Monoclinic NaAgCo2O4 from first principles

The starting structure is that of NaCoO2 (R-3m), with 1/2 of the Na replaced by Ag in one ordered arrangement.

Method
Structure relaxed by PBEsol in the program VASP. Also run on that structure: the hybrid HSE06 (VASP). Relaxed separately: the machine-learned potential PET-MAD-S 1.6.

Computing times, on virtual CPUs of a shared server
Method | k-points | Work | Runs | Total CPU time
PBEsol (VASP) | 5×2×1 or 10×10×6 | 4 cells of 8 to 40 atoms, relaxed, some with phonons and elastic constants | 71 | 15 h
r2SCAN (VASP) | 5×2×1 or 10×10×6 | 4 cells of 8 to 40 atoms, fixed geometry | 4 | 9.6 h
HSE06 (VASP) | 3×1×1 or 5×5×3 | 4 cells of 8 to 40 atoms, fixed geometry | 4 | 5.7 h
PET-MAD-S 1.6 | n/a | 4 cells of 8 to 40 atoms, relaxed, some with phonons and elastic constants | 73 | 0.9 min
This crystal was computed as one of a series. A total includes any relaxation, mostly from another method's geometry, and further runs for band edges, spin states, other properties or references, whose cells and meshes can differ.

The HSE06 k-mesh misses a band edge, which was reached by a step of 0.40 eV along the PBEsol bands. The properties listed below are for a state with no moment on Co.

Properties
Property | Method and value
Band gap (eV) | PBEsol gives 0.39, HSE06 gives 3.31
Formation energy (eV/atom) | PBEsol gives −1.024
Volume per atom (Å³) | PBEsol gives 9.82, PET-MAD-S 1.6 gives 9.90
Bulk modulus (GPa) | PBEsol gives 159, PET-MAD-S 1.6 gives 168
Shear modulus (GPa) | PBEsol gives 44, PET-MAD-S 1.6 gives 55
Debye temperature from elasticity (K) | PBEsol gives 405, PET-MAD-S 1.6 gives 451

In PBEsol the gap is nearly direct; the valence edge is mainly Co d; the conduction edge is mainly Co d.

Stability
At 0 K, PBEsol finds no imaginary vibration at the zone centre.

Structure
data_NaAgCo2O4
_symmetry_space_group_name_H-M 'C2/m'
_symmetry_Int_Tables_number 12
_cell_length_a 11.144
_cell_length_b 2.866
_cell_length_c 5.002
_cell_angle_alpha 90
_cell_angle_beta 100.42
_cell_angle_gamma 90
loop_
_atom_site_label
_atom_site_fract_x
_atom_site_fract_y
_atom_site_fract_z
O1 0.3388 0 0.1201
O2 0.1628 0 0.383
Na1 0 0 0
Co1 0.7497 0 0.249
Ag1 0 0.5 0.5